Relaxed structures: MgNiO2

Films of MgNiO2 with (11-20) faces were cut to different thicknesses. Each has the bulk's composition, and bare surfaces. Indices refer to the conventional cell of the ordered crystal (R-3m). On the cubic axes of the simpler crystal in which Mg and Ni aren't told apart, (11-20) is of the type {110}. The in-plane lattice was held at the bulk's, and all atoms relaxed.

The (11-20) surface of MgNiO2 (R-3m), 4.5 Å film, spin-polarized, relaxed in PBEsol (Quantum ESPRESSO):
12
Lattice="5.0335 -0.0014 0 -1.7658 4.8546 0 0 0 15.979" pbc="T T F"
Mg -0.883 2.427 6.543
Ni 2.517 -0.001 6.623
O 0.941 1.244 6.636
O 2.327 3.61 6.636
Mg 0 0 7.989
O 3.384 1.25 7.989
Ni 1.634 2.427 7.989
O -0.117 3.603 7.989
O 0.941 1.244 9.343
O 2.327 3.61 9.343
Ni 2.517 -0.001 9.356
Mg -0.883 2.427 9.436

The (11-20) surface of MgNiO2 (R-3m), 6.0 Å film, spin-polarized, relaxed in PBEsol (Quantum ESPRESSO):
16
Lattice="5.0335 -0.0014 0 -1.7658 4.8546 0 0 0 17.4684" pbc="T T F"
Ni 2.517 -0.001 6.61
O 0.903 1.214 6.59
Mg -0.883 2.427 6.579
O 2.364 3.64 6.59
Mg 0 0 7.91
Ni 1.634 2.427 7.946
O 3.34 1.235 7.986
O -0.073 3.618 7.986
Ni 2.517 -0.001 9.522
O 0.81 1.191 9.482
O 2.457 3.663 9.482
Mg -0.883 2.427 9.559
Mg 0 0 10.889
O 3.247 1.212 10.879
Ni 1.634 2.427 10.858
O 0.021 3.641 10.879

The (11-20) surface of MgNiO2 (R-3m), 7.4 Å film, spin-polarized, relaxed in PBEsol (Quantum ESPRESSO):
20
Lattice="5.0335 -0.0014 0 -1.7658 4.8546 0 0 0 18.9579" pbc="T T F"
Ni 2.517 -0.001 6.605
O 0.925 1.227 6.622
Mg -0.883 2.427 6.567
O 2.343 3.627 6.622
Mg 0 0 7.937
O 3.375 1.237 7.999
Ni 1.634 2.427 7.955
O -0.107 3.617 7.999
Ni 2.517 -0.001 9.479
O 0.876 1.253 9.479
Mg -0.883 2.427 9.479
O 2.392 3.6 9.479
Mg 0 0 11.021
O 3.375 1.237 10.959
Ni 1.634 2.427 11.003
O -0.107 3.617 10.959
O 0.925 1.227 12.336
O 2.343 3.627 12.336
Ni 2.517 -0.001 12.353
Mg -0.883 2.427 12.391

The (11-20) surface of MgNiO2 (R-3m), 8.9 Å film, spin-polarized, relaxed in PBEsol (Quantum ESPRESSO):
24
Lattice="5.0335 -0.0014 0 -1.7658 4.8546 0 0 0 20.4474" pbc="T T F"
Ni 2.517 -0.001 6.594
O 0.918 1.224 6.61
Mg -0.883 2.427 6.579
O 2.349 3.629 6.61
Mg 0 0 7.926
O 3.358 1.235 8.003
Ni 1.634 2.427 7.957
O -0.09 3.618 8.003
Ni 2.517 -0.001 9.476
O 0.832 1.225 9.47
Mg -0.883 2.427 9.511
O 2.436 3.628 9.47
Mg 0 0 10.937
O 3.319 1.201 10.977
Ni 1.634 2.427 10.971
O -0.051 3.652 10.977
O 0.793 1.191 12.444
O 2.475 3.662 12.444
Ni 2.517 -0.001 12.491
Mg -0.883 2.427 12.521
O 3.232 1.202 13.838
O 0.036 3.651 13.838
Mg 0 0 13.868
Ni 1.634 2.427 13.854
